Relaxed structures: CuH2

Films of CuH2 with (100) faces were cut to different thicknesses. Each has the bulk's composition, and bare surfaces. The in-plane lattice was held at the bulk's, and all atoms relaxed.

CuH2 (P42/mnm), relaxed in LDA (VASP):
{"group": "P4_2/mnm", "cell": {"a": 4.189, "c": 2.386}, "sites": [["Cu", "2a", 0, 0, 0], ["H", "4f", 0.1975, 0.8025, 0.5]]}

The (100) surface of CuH2 (P42/mnm), 6.3 Å film, relaxed in LDA (VASP):
9
Lattice="4.1893 0 0 0 2.3859 0 0 0 18.8286" pbc="T T F"
H 3.493 1.193 6.461
Cu 4.114 0 7.365
H 0.925 1.193 7.881
H 3.018 0 8.757
Cu 2.095 1.193 9.414
H 1.172 0 10.072
H 3.265 1.193 10.948
Cu 0.075 0 11.464
H 0.696 1.193 12.367

The (100) surface of CuH2 (P42/mnm), 8.3 Å film, relaxed in LDA (VASP):
12
Lattice="4.1893 0 0 0 2.3859 0 0 0 20.9119" pbc="T T F"
H 3.461 1.193 6.395
Cu 4.076 0 7.307
H 0.922 1.193 7.751
H 3.014 0 8.708
Cu 2.004 1.193 9.222
H 1.185 0 10
H 3.28 1.193 10.912
Cu 4.099 0 11.69
H 0.919 1.193 12.204
H 3.017 0 13.161
Cu 1.981 1.193 13.605
H 1.367 0 14.517

The (100) surface of CuH2 (P42/mnm), 10.4 Å film, relaxed in LDA (VASP):
15
Lattice="4.1893 0 0 0 2.3859 0 0 0 22.9953" pbc="T T F"
H 3.535 1.193 6.372
Cu 4.14 0 7.287
H 0.952 1.193 7.799
H 2.999 0 8.625
Cu 2.07 1.193 9.277
H 1.221 0 10.041
H 3.306 1.193 10.778
Cu 0 0 11.498
H 0.883 1.193 12.218
H 2.968 0 12.954
Cu 2.119 1.193 13.718
H 1.19 0 14.371
H 3.237 1.193 15.197
Cu 0.049 0 15.708
H 0.654 1.193 16.623

The (100) surface of CuH2 (P42/mnm), 12.5 Å film, relaxed in LDA (VASP):
18
Lattice="4.1893 0 0 0 2.3859 0 0 0 25.0786" pbc="T T F"
H 3.527 1.193 6.352
Cu 4.115 0 7.278
H 0.915 1.193 7.822
H 2.943 0 8.582
Cu 2.039 1.193 9.273
H 1.201 0 10.063
H 3.299 1.193 10.712
Cu 4.158 0 11.476
H 0.844 1.193 12.226
H 2.939 0 12.853
Cu 2.063 1.193 13.603
H 1.205 0 14.366
H 3.296 1.193 15.015
Cu 4.134 0 15.806
H 0.848 1.193 16.496
H 3.009 0 17.256
Cu 2.021 1.193 17.8
H 1.432 0 18.726
